YSc4AlN6 (P3m1)

The starting structure is that of ScN (Fm-3m), with 1/6 of the Sc replaced by Y and 1/6 of the Sc replaced by Al in one ordered arrangement.

Method
Structure relaxed by r2SCAN in our DFT code. Relaxed separately: PBEsol (our DFT code) and the machine-learned potential PET-MAD-S 1.6.

Computing times, on virtual CPUs of a shared AMD EPYC server
Method | k-points | One run
r2SCAN (our DFT code) | 10×10×2 | 44 s on 1 CPU
r2SCAN (VASP) | 10×10×2 | not given
PBEsol (our DFT code) | 10×10×2 | 28 s on 1 CPU
SCAN+rVV10 (VASP) | 10×10×2 | not given
r2SCAN+SOC (our DFT code) | 10×10×2 | 1.7 min on 1 CPU
HSE06 (VASP) | 4×4×1 | not given
PET-MAD-S 1.6 | n/a | under 1 s on 1 CPU
One run is the wall time to compute the 12-atom cell from scratch, at fixed geometry with those k-points, plus any analysis of its bands, orbitals and charges, which differs between methods. Semilocal runs correct the energies, forces and stresses of HSE06 (VASP) for a coarse k-mesh, and a single run's time leaves them out.

Structure
data_YSc4AlN6
_symmetry_space_group_name_H-M 'P3m1'
_symmetry_Int_Tables_number 156
_cell_length_a 3.185
_cell_length_b 3.185
_cell_length_c 15.559
_cell_angle_alpha 90
_cell_angle_beta 90
_cell_angle_gamma 120
loop_
_atom_site_label
_atom_site_fract_x
_atom_site_fract_y
_atom_site_fract_z
N1 0.6667 0.3333 0.0758
N2 0 0 0.2424
N3 0.3333 0.6667 0.4092
N4 0.6667 0.3333 0.576
N5 0 0 0.765
N6 0.3333 0.6667 0.9316
Al1 0 0 0.0036
Sc1 0.3333 0.6667 0.1588
Sc2 0.6667 0.3333 0.3258
Sc3 0 0 0.4925
Sc4 0.6667 0.3333 0.8487
Y1 0.3333 0.6667 0.6705

Y has 6 N at 2.35 Å; Sc has 6 N at 2.25 Å; Al has 6 N at 2.15 Å.

Stability
At 0 K, PBEsol finds no imaginary vibration at the zone centre.

Properties
Property | r2SCAN | PBEsol | PET-MAD-S 1.6
Formation energy (eV/atom) | −1.940 | −1.832 | −1.982
Bulk modulus (GPa) | n/a | 208 | 192
Shear modulus (GPa) | n/a | 144 | 146